Relaxed structures from a DFT study of Mg on As's site in As2Se3 (P21/c)

They can include metastable forms and reference structures, such as a clean host or a free molecule. Learned potentials proposed many of the starting structures, and made any amorphous part.

A periodic cell (As47MgSe72, atomic moments summing to 0.7 μB), relaxed in r2SCAN+rVV10:
120
Lattice="0.1042 9.9959 12.0943 -0.1042 9.9959 -12.0943 -12.9675 9.9959 -0.0064" pbc="T T T"
Se -2.467 12.047 -10.628
Se -6.448 15.895 -10.255
As -11.377 17.975 -9.25
As -3.858 13.046 -8.89
Se -0.081 10.863 -7.967
Se -4.495 10.914 -7.946
Se -12.782 16.97 -7.52
Se -8.423 16.977 -7.516
Se -2.29 13.732 -7.17
Se -6.614 13.808 -7.207
As -1.641 11.611 -6.236
As -5.951 11.733 -6.2
As -10.309 21.759 -6.179
As -2.709 8.211 -5.919
As -11.373 18.197 -5.934
As -7.025 18.218 -5.929
Se -2.094 6.158 -4.865
Se -10.689 16.157 -4.879
Se -6.35 16.196 -4.841
Se -2.077 16.194 -4.814
Se -0.334 12.696 -4.564
Se -8.889 12.97 -4.588
Se -4.523 12.989 -4.565
Se -8.912 22.982 -4.578
Se -4.239 9.092 -4.217
Se -12.881 19.035 -4.214
Se -8.553 19.076 -4.229
Se -4.234 19.124 -4.241
As -0.5 6.923 -3.21
As -4.833 6.983 -3.191
As -9.133 16.969 -3.209
As -4.789 17.03 -3.176
As -0.524 17.046 -3.153
As -10.295 11.968 -2.861
As -10.308 21.943 -2.859
As -5.957 12 -2.847
Mg -2.195 12.261 -2.791
As -5.997 21.977 -2.844
Se -10.847 14.094 -1.865
Se -2.245 4.107 -1.847
Se -6.536 14.088 -1.813
Se -10.978 24.028 -1.845
Se -2.395 14.461 -1.578
Se -1.903 7.946 -1.49
Se -6.243 7.983 -1.467
Se -10.547 17.987 -1.493
Se -6.223 18.03 -1.463
Se -1.906 18.132 -1.455
Se -0.212 11.162 -1.432
Se -4.195 11.261 -1.305
Se -0.079 1.227 -1.154
Se -8.715 11.178 -1.198
Se -8.734 21.185 -1.182
Se -4.424 21.206 -1.172
As -12.565 23.115 -0.209
As -3.768 3.271 -0.134
As -8.087 13.22 -0.125
As -12.37 13.279 -0.14
As -8.11 23.239 -0.128
As -3.779 13.325 -0.041
As -4.837 6.753 0.12
As -0.486 6.766 0.122
As -9.154 16.773 0.121
As -4.815 16.817 0.146
As -0.574 16.781 0.113
As -9.183 26.718 0.128
Se -12.831 18.845 1.126
Se -8.527 8.776 1.184
Se -4.178 8.806 1.161
Se -8.513 18.819 1.186
Se -4.201 18.862 1.226
Se -12.835 28.799 1.193
Se -10.977 12.039 1.449
Se -11.083 21.967 1.427
Se -6.711 11.966 1.469
Se -2.343 11.994 1.483
Se -6.688 22.028 1.467
Se -2.002 5.92 1.842
Se -10.683 15.945 1.84
Se -6.343 15.928 1.841
Se -2.077 15.947 1.848
Se -10.722 25.862 1.814
As -6.941 8.007 2.844
As -2.605 8.035 2.834
As -11.273 18.069 2.827
As -6.956 18.022 2.862
As -2.614 18.056 2.873
As -12.396 13.016 3.187
As -8.08 13.007 3.201
As -3.762 12.97 3.209
As -12.438 22.988 3.167
As -8.082 23.02 3.209
Se -8.684 10.901 4.207
Se -4.356 10.867 4.233
Se -0.046 10.893 4.221
Se -8.637 20.897 4.214
Se -12.669 17.021 4.548
Se -3.992 6.994 4.563
Se -8.358 16.997 4.583
Se -4.021 17.012 4.582
Se -10.847 23.773 4.833
Se -10.832 13.813 4.854
Se -6.493 13.79 4.853
Se -2.219 13.789 4.879
As -5.875 11.745 5.934
As -1.551 11.749 5.94
As -10.188 21.739 5.906
As -2.603 8.226 6.164
As -11.275 18.233 6.164
As -6.964 18.228 6.178
Se -10.676 16.181 7.241
Se -6.287 16.186 7.228
Se -4.487 12.994 7.524
Se -0.149 12.989 7.527
Se -12.785 19.124 7.872
Se -8.48 19.062 7.899
As -9.083 16.95 8.899
As -1.547 11.982 9.261
Se -6.494 14.096 10.244
Se -10.456 17.981 10.632

A periodic cell (As47MgSe72, charge +2, atomic moments summing to 0.7 μB), relaxed in r2SCAN+rVV10:
120
Lattice="0.1042 9.9959 12.0943 -0.1042 9.9959 -12.0943 -12.9675 9.9959 -0.0064" pbc="T T T"
Se -2.64 12.028 -10.606
Se -6.448 15.905 -10.256
As -11.33 18.022 -9.291
As -4.054 13.04 -8.895
Se -0.105 10.783 -8.135
Se -4.84 10.899 -8.067
Se -12.723 16.99 -7.545
Se -8.425 17.018 -7.527
Se -6.801 13.834 -7.195
Se -2.441 13.524 -7.129
As -1.935 11.238 -6.622
As -6.244 11.7 -6.268
As -10.45 21.738 -6.154
As -2.569 8.118 -5.954
As -11.294 18.188 -5.964
As -7.018 18.222 -5.913
Se -10.672 16.161 -4.866
Se -6.411 16.162 -4.857
Se -2.044 6.08 -4.838
Se -1.979 16.052 -4.849
Se -0.84 11.738 -4.558
Se -4.811 12.911 -4.556
Se -9.022 12.997 -4.556
Se -9.058 22.971 -4.544
Se -4.21 9.101 -4.354
Se -4.167 18.981 -4.187
Se -8.539 19.089 -4.208
Se -12.771 18.981 -4.137
Mg -3.083 11.356 -3.271
As -0.514 6.858 -3.151
As -4.778 7.007 -3.187
As -4.822 16.896 -3.186
As -0.434 16.938 -3.2
As -9.104 16.98 -3.193
As -10.442 11.977 -2.833
As -6.381 11.999 -2.826
As -10.429 22.019 -2.783
As -6.112 21.953 -2.834
Se -11.011 14.108 -1.871
Se -2.378 4.06 -1.847
Se -2.106 13.509 -1.761
Se -6.747 14.139 -1.831
Se -10.928 24.165 -1.798
Se -6.208 7.969 -1.481
Se -1.912 7.972 -1.493
Se -6.2 17.939 -1.465
Se -1.891 17.909 -1.496
Se -10.537 17.992 -1.49
Se -4.721 11.099 -1.18
Se -0.188 1.208 -1.135
Se -8.859 11.232 -1.135
Se -0.615 11.795 -1.118
Se -8.853 21.218 -1.142
Se -4.568 21.166 -1.147
As -3.916 3.243 -0.137
As -3.92 13.135 -0.082
As -12.518 13.283 -0.136
As -8.267 13.31 -0.082
As -8.176 23.287 -0.132
As -4.806 6.737 0.141
As -0.494 6.779 0.132
As -4.811 16.713 0.142
As -0.465 16.721 0.097
As -9.158 16.775 0.128
As -12.296 23.467 0.077
As -9.103 26.778 0.105
Se -12.875 18.868 1.118
Se -12.796 28.772 1.132
Se -8.461 8.833 1.174
Se -4.151 8.783 1.199
Se -8.456 18.819 1.162
Se -4.132 18.773 1.156
Se -2.587 11.995 1.545
Se -11.06 12.116 1.452
Se -6.854 12.098 1.526
Se -11.043 21.977 1.509
Se -6.801 22.053 1.483
Se -1.984 5.89 1.845
Se -1.96 15.878 1.835
Se -10.703 15.987 1.839
Se -10.599 25.902 1.831
Se -6.337 15.892 1.863
As -6.902 8.029 2.847
As -6.92 18.013 2.845
As -2.523 18.017 2.791
As -11.277 18.116 2.806
As -2.59 7.978 2.876
As -12.534 13.02 3.187
As -12.516 22.967 3.233
As -8.236 23.067 3.185
As -3.985 13.027 3.287
As -8.244 13.097 3.28
Se -8.825 10.948 4.214
Se -4.539 10.887 4.231
Se -0.133 10.855 4.221
Se -8.786 20.933 4.189
Se -12.634 17.041 4.535
Se -3.919 17.018 4.546
Se -3.981 6.898 4.579
Se -8.357 17.017 4.558
Se -11.07 13.794 4.949
Se -2.311 13.755 4.883
Se -10.982 23.794 4.904
Se -6.652 13.809 4.955
As -1.675 11.695 5.929
As -10.298 21.739 5.93
As -6.018 11.73 5.972
As -6.959 18.253 6.139
As -2.571 8.093 6.188
As -11.261 18.264 6.161
Se -10.576 16.209 7.195
Se -6.213 16.233 7.206
Se -4.574 12.935 7.543
Se -0.278 12.909 7.536
Se -12.797 19.067 7.88
Se -8.435 19.111 7.878
As -9.019 16.993 8.876
As -1.68 11.924 9.283
Se -6.568 14.096 10.223
Se -10.413 18.006 10.607

A periodic cell (As23MgSe36, charge +1), relaxed in r2SCAN+rVV10:
60
Lattice="0 9.9959 0 0.1042 0 12.0943 12.9675 0 0.0064" pbc="T T T"
As 12.399 6.732 0.113
As 3.791 6.798 0.075
As 8.121 6.839 0.091
Se 4.421 8.844 1.142
Se 0.072 8.722 1.218
Se 8.816 8.851 1.165
Se 6.285 2.153 1.43
Se 2.095 1.692 1.549
Se 10.552 2.018 1.521
Se 2.317 5.88 1.789
Se 10.878 5.866 1.819
Se 6.589 5.966 1.785
As 1.688 7.953 2.843
As 10.347 7.994 2.838
As 6.01 8.075 2.797
As 0.515 2.816 3.09
As 4.91 3.138 3.214
As 9.136 3.075 3.21
Se 12.915 0.713 4.099
Se 8.439 0.928 4.096
Se 4.368 0.984 4.187
Se 0.302 6.904 4.548
Se 4.636 7.052 4.545
Se 8.937 6.975 4.554
Se 2.01 3.725 4.762
Se 10.791 3.661 4.865
Se 6.454 3.913 4.909
As 11.314 1.495 5.762
As 2.732 1.728 5.864
As 7.043 1.782 5.859
As 10.463 8.093 6.109
As 1.658 8.193 6.14
As 5.998 8.32 6.135
Se 2.393 6.163 7.159
Se 6.765 6.338 7.236
Se 10.941 6.058 7.268
Se 4.086 2.974 7.485
Se 8.521 3.042 7.512
Se 12.576 2.362 7.56
Se 4.462 9.126 7.846
Se 8.962 9.209 7.762
Se 0.136 8.952 7.89
Mg 10.467 1.652 8.826
As 12.556 6.84 8.899
As 3.906 7.005 8.855
As 8.3 7.155 8.918
As 7.012 2.102 9.228
As 2.695 2.011 9.26
Se 2.077 4.236 10.009
Se 6.535 4.22 10.231
Se 11.275 3.848 10.363
Se 2.476 8.014 10.569
Se 11.197 8.002 10.589
Se 6.844 8.127 10.6
Se 8.757 1.306 10.811
Se 4.391 1.312 10.862
As 0.41 3.76 11.687
Se 0.717 1.395 11.829
As 4.974 3.368 11.932
As 9.498 3.333 11.98

A periodic cell (As23MgSe36, charge +3), relaxed in r2SCAN+rVV10:
60
Lattice="0 9.9959 0 0.1042 0 12.0943 12.9675 0 0.0064" pbc="T T T"
As 12.476 6.999 0.02
As 0.709 3.638 0.05
As 3.898 6.944 0.051
As 8.132 6.76 0.169
Se 0.038 9.054 1.075
Se 8.767 8.804 1.249
Se 4.566 8.963 1.176
Se 2.092 2.295 1.531
Se 10.472 2.003 1.592
Se 6.215 2.218 1.564
Se 11.073 5.976 1.724
Se 2.281 6.125 1.675
Se 6.566 5.941 1.848
As 1.727 8.26 2.618
As 10.396 8.001 2.828
As 6.023 8.066 2.859
As 0.569 3.119 3.28
As 4.83 3.221 3.312
As 9.105 3.024 3.371
Se 0.298 0.842 4.016
Se 8.26 0.88 4.111
Se 4.231 1.069 4.251
Se 0.477 7.1 4.403
Se 9.066 6.795 4.509
Se 4.553 6.987 4.553
Se 2.014 3.946 5.024
Se 6.442 3.861 5
Se 10.805 3.321 5.123
As 11.263 0.986 5.35
As 2.084 8.179 5.809
As 6.9 1.704 5.933
As 2.752 1.898 6.01
As 10.476 7.907 6.103
As 6.048 8.184 6.117
Se 6.647 6.164 7.268
Se 2.26 6.358 7.305
Se 11.142 5.999 7.351
Se 12.275 1.196 7.632
Se 8.46 2.749 7.642
Se 4.159 3.15 7.598
Se 8.82 8.94 7.679
Se 0.544 9.16 7.827
Se 4.599 9.202 7.797
As 8.231 6.916 8.923
As 3.979 7.154 8.887
As 12.53 7.101 8.963
Mg 9.999 0.953 9.051
As 6.783 2.028 9.324
As 2.735 2.203 9.329
Se 11.046 3.266 10.246
Se 6.499 4.201 10.28
Se 2.21 4.347 10.291
Se 11.035 8.189 10.52
Se 6.867 7.988 10.613
Se 2.628 8.229 10.584
Se 4.253 1.395 11.026
Se 8.295 1.057 11.057
Se 12.675 1.786 11.079
As 9.247 3.102 12.013
As 4.954 3.468 12.039

A periodic cell (As23MgSe36, charge +3), relaxed in r2SCAN+rVV10:
60
Lattice="0 9.9959 0 0.1042 0 12.0943 12.9675 0 0.0064" pbc="T T T"
As 8.026 6.795 0.188
As 3.713 6.856 0.163
As 12.498 6.821 0.277
Se 4.337 8.895 1.233
Se 8.708 8.816 1.253
Se 0.033 8.875 1.32
Se 10.662 1.97 1.448
Se 6.338 2.261 1.466
Se 2.09 1.776 1.722
Se 2.119 5.951 1.839
Se 10.905 5.913 1.862
Se 6.464 5.984 1.885
As 10.297 8.022 2.893
As 1.659 8.06 2.924
As 5.919 8.107 2.891
As 0.29 2.788 3.084
As 9.166 3.069 3.124
As 5.045 3.28 3.253
Se 4.443 1.09 4.129
Se 12.703 0.758 4.211
Se 8.695 0.96 4.209
Se 8.895 7.032 4.631
Se 4.513 7.106 4.631
Se 0.25 7.031 4.651
Se 10.771 3.884 4.764
Se 6.678 3.958 4.894
Se 1.774 3.627 5.054
As 2.979 1.615 5.948
As 7.19 1.845 5.91
As 11.449 1.89 5.915
As 10.39 8.169 6.167
As 5.914 8.35 6.203
As 1.583 8.365 6.198
Se 0.31 3.251 6.892
Se 10.98 6.171 7.33
Se 6.616 6.334 7.282
Se 2.219 6.362 7.283
Se 4.255 3.006 7.473
Se 8.599 3.016 7.571
Se 4.423 9.231 7.929
Se 8.837 9.174 7.853
Se 13.028 9.204 8.067
As 3.828 7.124 8.945
As 12.546 7.015 8.965
As 8.177 7.074 8.959
As 7.057 2.091 9.208
As 2.847 2.064 9.261
Mg 10.669 0.3 9.529
Se 11.487 2.958 9.925
Se 2.234 4.304 9.991
Se 6.62 4.227 10.229
Se 11.048 7.947 10.702
Se 2.429 8.123 10.677
Se 6.78 8.086 10.673
Se 4.441 1.375 10.941
Se 8.583 1.207 10.95
As 0.382 3.746 11.387
As 9.737 3.192 11.705
Se 0.86 1.475 11.899
As 5.055 3.462 11.937

A periodic cell (As23MgSe36, charge +3), relaxed in r2SCAN+rVV10:
60
Lattice="0 9.9959 0 0.1042 0 12.0943 12.9675 0 0.0064" pbc="T T T"
As 3.81 6.883 0.051
As 8.037 6.867 0.138
As 12.326 6.934 0.053
Se 4.41 8.912 1.185
Se 8.703 8.877 1.248
Se 12.913 8.903 1.204
Se 6.302 2.272 1.523
Se 2.194 1.866 1.649
Se 10.568 2.079 1.588
Se 2.198 5.965 1.635
Se 10.88 5.947 1.75
Se 6.512 5.988 1.829
As 1.653 8.054 2.667
As 10.29 8.02 2.847
As 5.931 8.095 2.847
As 0.585 2.904 3.203
As 4.943 3.238 3.311
As 9.238 3.11 3.375
Se 0.173 0.695 4.101
Se 8.394 0.961 4.096
Se 4.364 1.072 4.24
Se 0.382 6.944 4.45
Se 8.933 6.872 4.543
Se 4.525 6.991 4.576
Se 2.01 3.813 4.934
Se 6.523 3.92 5.011
Se 10.941 3.422 5.135
As 11.253 1.075 5.537
As 1.972 8.12 5.793
As 7.048 1.77 5.943
As 2.824 1.826 5.983
As 10.379 8.001 6.106
As 5.976 8.248 6.131
Se 2.165 6.318 7.312
Se 6.64 6.257 7.295
Se 10.939 6.058 7.352
Se 8.597 2.866 7.641
Se 4.183 3.115 7.564
Se 8.803 9.099 7.72
Se 12.456 1.221 7.758
Se 0.513 9.048 7.832
Se 4.481 9.199 7.803
As 3.889 7.137 8.888
As 12.391 7.041 8.971
As 8.18 7.077 8.956
Mg 10.192 1.065 9.092
As 6.912 2.122 9.315
As 2.762 2.162 9.319
Se 2.077 4.38 10.024
Se 11.262 3.532 10.24
Se 6.528 4.289 10.271
Se 11.004 8.235 10.546
Se 2.528 8.175 10.599
Se 6.779 8.153 10.622
Se 8.499 1.292 11.042
Se 4.371 1.42 10.97
As 0.331 3.9 11.622
Se 0.778 1.589 11.959
As 9.501 3.333 11.982
As 4.993 3.487 12.015

A periodic cell (As23MgSe36, charge +3), relaxed in HSE06:
60
Lattice="0 9.9959 0 0.1042 0 12.0943 12.9675 0 0.0064" pbc="T T T"
As 8.185 6.762 0.15
As 3.834 6.863 0.106
As 12.693 6.793 0.22
Se 0.159 8.917 1.149
Se 4.506 8.897 1.14
Se 8.901 8.793 1.162
Se 10.572 2.155 1.414
Se 1.899 2.154 1.515
Se 6.18 2.152 1.49
Se 6.617 6.003 1.823
Se 2.279 6.073 1.81
Se 11.127 5.951 1.854
As 10.493 8.049 2.811
As 6.036 8.107 2.817
As 1.764 8.189 2.816
As 9.172 3.223 3.084
As 0.42 3.109 3.207
As 4.81 3.158 3.215
Se 12.695 0.933 4.013
Se 4.224 1.039 4.174
Se 8.835 1.055 4.218
Se 9.128 7.006 4.535
Se 0.404 7.128 4.537
Se 4.631 7.101 4.52
Se 6.497 3.858 4.812
Se 1.938 3.824 4.927
Se 10.667 3.863 4.863
As 10.938 1.569 5.498
As 2.75 1.815 5.919
As 7.042 1.837 5.88
As 10.595 8.086 6.125
As 6.019 8.273 6.134
As 1.776 8.323 6.155
Se 11.222 6.094 7.238
Se 6.684 6.232 7.177
Se 2.399 6.278 7.194
Se 8.404 2.93 7.542
Se 4.181 3.032 7.481
Se 8.932 8.979 7.753
Se 0.215 9.102 7.886
Se 4.548 9.131 7.85
As 8.267 6.904 8.84
As 12.801 6.95 8.852
As 3.965 7.042 8.871
As 6.894 1.986 9.201
As 2.791 2.065 9.224
Se 11.822 2.132 9.152
Mg 10.338 0.01 9.731
Se 10.753 3.968 10.124
Se 6.462 4.106 10.204
Se 2.21 4.171 10.229
Se 11.225 7.715 10.577
Se 6.969 7.975 10.58
Se 2.577 8.066 10.579
Se 4.293 1.285 10.925
Se 8.407 1.204 10.997
Se 0.117 1.284 10.977
As 4.936 3.349 11.937
As 9.248 3.266 11.888
As 0.721 3.385 11.957

A periodic cell (As23MgSe36, charge +2, net moment 1 μB), relaxed in HSE06:
60
Lattice="0 9.9959 0 0.1042 0 12.0943 12.9675 0 0.0064" pbc="T T T"
As 0.738 3.583 0.049
As 12.586 6.838 0.126
As 3.901 6.87 0.121
As 8.233 6.76 0.181
Se 0.161 8.928 1.099
Se 8.907 8.804 1.197
Se 4.592 8.893 1.173
Se 2.052 2.197 1.515
Se 6.175 2.208 1.544
Se 10.378 2.06 1.571
Se 11.113 5.965 1.838
Se 2.364 6.081 1.817
Se 6.668 5.971 1.851
As 6.116 8.08 2.847
As 10.512 8.054 2.824
As 1.758 8.2 2.76
As 0.548 3.072 3.23
As 8.988 3.083 3.296
As 4.771 3.213 3.27
Se 0.124 0.848 3.979
Se 8.209 0.951 4.074
Se 4.209 1.075 4.218
Se 0.442 7.127 4.518
Se 9.16 6.988 4.551
Se 4.696 7.095 4.558
Se 10.681 3.479 4.984
Se 1.99 3.877 4.968
Se 6.324 3.89 4.98
As 11.199 1.202 5.425
As 6.834 1.744 5.873
As 2.696 1.832 5.954
As 1.843 8.277 6.135
As 10.595 8.042 6.168
As 6.1 8.27 6.159
Se 2.484 6.257 7.213
Se 6.795 6.257 7.242
Se 11.157 6.029 7.291
Se 12.26 1.643 7.515
Se 8.311 2.876 7.572
Se 4.077 3.038 7.579
Se 8.96 9.017 7.743
Se 4.623 9.135 7.869
Se 0.352 8.988 7.957
Mg 10.034 1.293 8.849
As 4.035 7.049 8.888
As 8.349 6.981 8.927
As 12.66 6.872 8.951
As 6.761 2.015 9.286
As 2.721 2.098 9.347
Se 10.999 3.444 10.333
Se 2.224 4.245 10.287
Se 6.428 4.155 10.258
Se 11.238 7.933 10.591
Se 6.962 7.955 10.636
Se 2.639 8.06 10.59
Se 8.374 1.104 10.932
Se 4.274 1.331 11.014
Se 12.547 1.842 11.062
As 9.184 3.133 11.982
As 4.91 3.408 12.012

A periodic cell (As23MgSe36, charge +1), relaxed in HSE06:
60
Lattice="0 9.9959 0 0.1042 0 12.0943 12.9675 0 0.0064" pbc="T T T"
As 0.78 3.568 0.077
As 12.558 6.776 0.147
As 3.88 6.852 0.121
As 8.215 6.779 0.164
Se 0.147 8.872 1.112
Se 8.896 8.812 1.19
Se 4.556 8.879 1.173
Se 2.047 2.109 1.508
Se 6.186 2.155 1.544
Se 10.399 2.053 1.564
Se 11.05 5.933 1.847
Se 6.654 5.977 1.835
Se 2.379 6.05 1.841
As 10.467 8.028 2.84
As 6.102 8.082 2.837
As 1.72 8.154 2.798
As 0.55 3.014 3.219
As 8.996 3.099 3.253
As 4.765 3.153 3.264
Se 0.053 0.84 4.044
Se 8.267 0.967 4.094
Se 4.225 1.019 4.23
Se 0.409 7.054 4.529
Se 9.096 6.983 4.553
Se 4.699 7.097 4.56
Se 10.681 3.607 4.875
Se 2.017 3.831 4.933
Se 6.308 3.881 4.965
As 11.254 1.421 5.622
As 2.665 1.777 5.935
As 6.878 1.754 5.871
As 10.58 8.047 6.152
As 1.747 8.227 6.204
As 6.08 8.293 6.164
Se 2.501 6.195 7.2
Se 6.818 6.294 7.238
Se 11.067 6.006 7.261
Se 8.336 2.935 7.548
Se 12.353 2.135 7.562
Se 4.053 2.966 7.571
Se 8.989 9.087 7.744
Se 0.19 8.881 7.935
Se 4.582 9.111 7.877
Mg 10.202 1.437 8.766
As 12.663 6.756 8.911
As 4.009 7.013 8.886
As 8.365 7.051 8.921
As 6.845 2.017 9.269
As 2.715 2.047 9.356
Se 6.445 4.136 10.265
Se 2.268 4.201 10.305
Se 11.02 3.596 10.405
Se 11.264 7.849 10.579
Se 2.591 8.013 10.584
Se 6.95 7.992 10.63
Se 8.513 1.141 10.863
Se 4.318 1.284 10.985
Se 12.526 1.911 11.036
As 9.21 3.162 12.004
As 4.928 3.35 12.008

A periodic cell (As23MgSe36, net moment 1 μB), relaxed in HSE06:
60
Lattice="0 9.9959 0 0.1042 0 12.0943 12.9675 0 0.0064" pbc="T T T"
As 12.368 6.779 0.127
As 3.751 6.759 0.156
As 8.113 6.789 0.162
Se 0.032 8.829 1.171
Se 4.396 8.792 1.207
Se 8.741 8.829 1.207
Se 1.961 2.007 1.441
Se 6.288 2.05 1.481
Se 10.629 2.057 1.512
Se 2.188 5.955 1.825
Se 6.577 5.952 1.847
Se 10.861 5.965 1.845
As 1.613 8.054 2.83
As 5.973 8.036 2.861
As 10.3 8.051 2.871
As 0.6 2.987 3.179
As 4.908 3.034 3.223
As 9.246 3.011 3.247
Se 0.054 0.862 4.142
Se 4.364 0.929 4.229
Se 8.562 0.905 4.173
Se 0.268 7.009 4.562
Se 4.616 7.019 4.595
Se 8.93 7.002 4.584
Se 2.176 3.768 4.832
Se 6.486 3.799 4.877
Se 10.793 3.659 4.965
As 11.447 1.544 5.861
As 2.801 1.746 5.903
As 7.116 1.743 5.904
As 1.654 8.173 6.193
As 6.004 8.202 6.208
As 10.345 8.152 6.191
Se 2.295 6.138 7.252
Se 10.929 6.122 7.284
Se 6.694 6.188 7.272
Se 4.191 2.932 7.521
Se 8.547 2.949 7.524
Se 12.75 2.598 7.553
Se 0.127 8.994 7.887
Se 4.47 9.016 7.895
Se 8.836 9.071 7.87
As 3.865 6.923 8.898
As 12.479 6.926 8.937
As 8.25 6.992 8.932
As 2.841 1.892 9.243
As 7.166 1.981 9.261
Mg 10.959 2.159 9.367
Se 2.158 3.969 10.237
Se 6.576 4.059 10.279
Se 10.827 4.392 10.536
Se 2.498 7.945 10.615
Se 6.835 7.975 10.638
Se 11.131 8.041 10.621
Se 13.004 1.115 10.683
Se 8.909 1.29 10.822
Se 4.418 1.177 10.914
As 0.605 3.103 11.889
As 5.013 3.226 11.954
As 9.351 3.355 12.048

A periodic cell (As23MgSe36, charge -1), relaxed in HSE06:
60
Lattice="0 9.9959 0 0.1042 0 12.0943 12.9675 0 0.0064" pbc="T T T"
As 12.37 6.77 0.147
As 3.765 6.73 0.18
As 8.13 6.798 0.158
Se 0.114 8.802 1.197
Se 4.402 8.784 1.197
Se 8.751 8.855 1.179
Se 6.213 2.012 1.448
Se 2.015 2.052 1.484
Se 10.586 2.056 1.507
Se 2.227 5.898 1.855
Se 6.61 5.971 1.859
Se 10.848 5.997 1.868
As 1.632 8.001 2.864
As 5.983 8.056 2.857
As 10.314 8.109 2.857
As 0.638 3.043 3.176
As 4.802 2.999 3.191
As 9.126 3.027 3.167
Se 8.478 0.924 4.141
Se 12.984 0.935 4.127
Se 4.285 0.901 4.225
Se 0.251 6.999 4.591
Se 4.632 7.031 4.592
Se 8.935 7.071 4.574
Se 2.236 3.81 4.817
Se 6.366 3.821 4.842
Se 10.667 3.728 4.853
As 11.414 1.683 5.831
As 2.727 1.768 5.909
As 7.015 1.769 5.854
As 1.634 8.186 6.206
As 6.009 8.216 6.212
As 10.344 8.215 6.194
Se 2.285 6.152 7.261
Se 6.712 6.193 7.253
Se 10.937 6.169 7.258
Se 12.746 2.816 7.396
Se 8.469 2.953 7.443
Se 4.105 2.908 7.553
Se 0.137 9.032 7.91
Se 4.471 8.995 7.909
Se 8.812 9.079 7.877
As 3.868 6.897 8.908
As 12.486 6.949 8.934
As 8.257 6.99 8.928
As 7.195 1.952 9.223
As 2.662 1.923 9.263
Mg 11.302 2.216 9.401
Se 2.125 4.028 10.246
Se 6.554 4.006 10.256
Se 10.851 4.431 10.551
Se 2.508 7.913 10.636
Se 6.83 7.963 10.634
Se 11.153 8.048 10.637
Se 9.055 1.291 10.662
Se 12.98 1.101 10.947
Se 4.289 1.169 10.888
As 0.598 3.119 11.945
As 4.958 3.196 11.917
As 9.357 3.309 11.978

A periodic cell (As23MgSe36, net moment 1 μB), relaxed in HSE06:
60
Lattice="0 9.9959 0 0.1042 0 12.0943 12.9675 0 0.0064" pbc="T T T"
As 3.741 6.754 0.144
As 12.358 6.781 0.126
As 8.105 6.799 0.155
Se 0.048 8.831 1.152
Se 4.383 8.791 1.193
Se 8.729 8.839 1.207
Se 1.888 2.011 1.416
Se 6.269 2.022 1.482
Se 10.621 2.069 1.51
Se 2.181 5.949 1.815
Se 6.573 5.956 1.84
Se 10.847 5.976 1.846
As 1.609 8.05 2.821
As 5.955 8.035 2.851
As 10.301 8.071 2.864
As 0.561 2.996 3.177
As 4.902 3.017 3.225
As 9.236 3.018 3.247
Se 4.341 0.916 4.234
Se 8.574 0.909 4.188
Se 12.993 0.872 4.157
Se 0.257 7.013 4.554
Se 4.604 7.016 4.588
Se 8.932 7.021 4.58
Se 2.164 3.777 4.812
Se 6.473 3.797 4.879
Se 10.773 3.682 4.968
As 11.44 1.576 5.881
As 7.114 1.741 5.906
As 2.783 1.759 5.9
As 1.648 8.175 6.18
As 5.991 8.206 6.195
As 10.338 8.175 6.189
Se 2.292 6.141 7.236
Se 10.931 6.144 7.28
Se 6.691 6.198 7.264
Se 4.184 2.945 7.51
Se 8.526 2.97 7.541
Se 12.731 2.658 7.563
Se 0.141 9.019 7.879
Se 4.46 9.019 7.886
Se 8.815 9.087 7.86
As 3.858 6.924 8.888
As 8.245 7.005 8.925
As 12.488 6.951 8.928
As 2.822 1.919 9.237
As 7.13 1.993 9.269
Mg 10.882 2.218 9.33
Se 2.179 3.999 10.243
Se 6.544 4.068 10.291
Se 10.729 4.427 10.521
Se 12.94 1.188 10.634
Se 2.487 7.943 10.606
Se 6.822 7.984 10.63
Se 11.139 8.053 10.616
Se 8.879 1.292 10.825
Se 4.399 1.174 10.898
As 0.568 3.15 11.855
As 4.989 3.211 11.966
As 9.308 3.358 12.055

A periodic cell (As23MgSe36, charge +3), relaxed in DD-RSH-CAM:
60
Lattice="0 9.9959 0 0.1042 0 12.0943 12.9675 0 0.0064" pbc="T T T"
As 3.834 6.865 0.107
As 8.185 6.764 0.151
As 12.692 6.796 0.22
Se 4.505 8.898 1.142
Se 8.9 8.794 1.165
Se 0.157 8.919 1.15
Se 10.571 2.154 1.415
Se 1.897 2.153 1.513
Se 6.18 2.15 1.488
Se 6.618 6.005 1.824
Se 2.278 6.075 1.809
Se 11.127 5.953 1.855
As 10.492 8.049 2.812
As 6.036 8.108 2.817
As 1.763 8.19 2.816
As 9.173 3.224 3.085
As 0.42 3.109 3.207
As 4.812 3.158 3.213
Se 12.696 0.934 4.013
Se 4.223 1.041 4.173
Se 8.833 1.056 4.218
Se 9.128 7.004 4.536
Se 0.406 7.126 4.538
Se 4.633 7.1 4.521
Se 6.498 3.859 4.811
Se 1.939 3.826 4.924
Se 10.669 3.865 4.862
As 10.938 1.57 5.497
As 2.749 1.817 5.917
As 7.042 1.838 5.879
As 10.595 8.085 6.125
As 6.02 8.271 6.135
As 1.777 8.322 6.156
Se 11.222 6.093 7.239
Se 6.685 6.23 7.178
Se 2.398 6.277 7.196
Se 8.405 2.931 7.541
Se 4.178 3.034 7.481
Se 8.933 8.977 7.755
Se 4.549 9.129 7.85
Se 0.215 9.1 7.886
As 8.265 6.903 8.841
As 12.799 6.949 8.853
As 3.964 7.041 8.872
As 6.896 1.986 9.2
As 2.791 2.064 9.224
Se 11.822 2.126 9.156
Mg 10.337 0.01 9.73
Se 10.752 3.961 10.12
Se 6.463 4.105 10.204
Se 2.21 4.17 10.229
Se 11.225 7.719 10.577
Se 6.97 7.976 10.581
Se 2.578 8.068 10.579
Se 4.293 1.284 10.923
Se 8.409 1.203 10.995
Se 0.118 1.284 10.974
As 4.936 3.347 11.935
As 9.248 3.264 11.887
As 0.72 3.384 11.956
